Relaxed structures: SrCdAlSi2

Films of SrCdAlSi2 with (11-20) faces were cut to different thicknesses. Each has the bulk's composition, and bare surfaces. The in-plane lattice was held at the bulk's, and all atoms relaxed.

The (11-20) surface of SrCdAlSi2 (P3m1), 4.3 Å film, relaxed in PBE (VASP):
10
Lattice="7.5641 0 0 0 7.461 0 0 0 15.1532" pbc="T T F"
Si 2.127 3.675 6.298
Si 5.584 6.173 6.487
Cd 2.794 6.197 6.587
Sr 0.048 1.168 6.668
Al 4.576 3.927 6.955
Al 4.576 0.197 8.198
Sr 0.048 4.899 8.485
Cd 2.794 2.466 8.567
Si 5.584 2.442 8.666
Si 2.127 7.405 8.855

The (11-20) surface of SrCdAlSi2 (P3m1), 6.5 Å film, relaxed in PBE (VASP):
15
Lattice="7.5641 0 0 0 7.461 0 0 0 17.3063" pbc="T T F"
Si 2.371 3.542 6.062
Sr 7.527 1.189 6.441
Cd 2.782 6.066 6.749
Al 4.622 3.925 6.973
Si 5.598 6.213 7.347
Si 1.781 0.185 8.653
Al 4.276 0.37 8.653
Si 5.673 2.4 8.653
Cd 2.678 2.673 8.653
Sr 0.305 4.728 8.653
Si 5.598 6.213 9.959
Al 4.622 3.925 10.333
Cd 2.782 6.066 10.557
Sr 7.527 1.189 10.866
Si 2.371 3.542 11.244

The (11-20) surface of SrCdAlSi2 (P3m1), 8.6 Å film, relaxed in PBE (VASP):
20
Lattice="7.5641 0 0 0 7.461 0 0 0 19.4595" pbc="T T F"
Si 2.31 3.522 6.201
Sr 7.511 1.256 6.501
Cd 2.798 6.109 6.535
Si 5.487 6.252 6.544
Al 4.651 3.94 6.982
Sr 0.051 4.927 8.509
Si 2 0.085 8.556
Si 5.588 2.405 8.746
Cd 2.73 2.602 8.692
Al 4.695 7.449 8.665
Si 5.588 6.136 10.714
Al 4.695 3.719 10.795
Cd 2.73 6.333 10.768
Si 2 3.815 10.903
Sr 0.051 1.197 10.951
Al 4.651 0.209 12.477
Cd 2.798 2.379 12.925
Si 5.487 2.522 12.916
Sr 7.511 4.986 12.958
Si 2.31 7.253 13.258
